W2Cr (Cmcm)

The starting structure is a calculated one from the Alexandria database (agm003197117).

Structure relaxed by r2SCAN in the program VASP. Also run on that structure: LDA (VASP). Relaxed separately: PBEsol (GPAW) and the machine-learned potential MACE-MPA-0.

Computing times, on virtual CPUs of a shared Intel Xeon server
Method | k-points | One run
r2SCAN (VASP) | 12×8×12 | not given
r2SCAN (GPAW) | 12×8×12 | 9.9 min on 8 CPUs
PBEsol (GPAW) | 12×8×12 | 2.6 min on 8 CPUs
LDA (VASP) | 12×8×12 | not given
r2SCAN (VASP, second run) | 12×8×12 | not given
MS-PBEl (VASP) | 12×8×12 | not given
MACE-MPA-0 | n/a | under 1 s on 1 CPU
One run is the wall time to compute the 6-atom cell from scratch, at fixed geometry with those k-points, plus any analysis of its bands, orbitals and charges, which differs between methods.

The properties listed below are for a state with no moment on Cr. The density of states is a broadened average over interpolated bands, and can be 20% or more from the value at the Fermi level itself.

Property | Method and value
Formation energy (eV/atom) | r2SCAN gives 0.155, MACE-MPA-0 gives 0.069
Volume per atom (Å³) | r2SCAN gives 14.50, PBEsol gives 14.28, MACE-MPA-0 gives 14.66
Bulk modulus (GPa) | MACE-MPA-0 gives 332
Density of states at E_F (states/eV per atom) | r2SCAN gives 0.47, PBEsol gives 0.55, LDA gives 0.57

It has no band gap in r2SCAN, and the states at the Fermi level are mainly Cr d and W d.

At 0 K, MACE-MPA-0 finds no imaginary vibration in a supercell of 24 atoms. In r2SCAN it is unstable against its elements.

data_W2Cr
_symmetry_space_group_name_H-M 'Cmcm'
_symmetry_Int_Tables_number 63
_cell_length_a 3.078
_cell_length_b 12.968
_cell_length_c 4.36
_cell_angle_alpha 90
_cell_angle_beta 90
_cell_angle_gamma 90
loop_
_atom_site_label
_atom_site_fract_x
_atom_site_fract_y
_atom_site_fract_z
Cr1 0 0.5816 0.25
W1 0 0.0785 0.75
W2 0 0.2482 0.25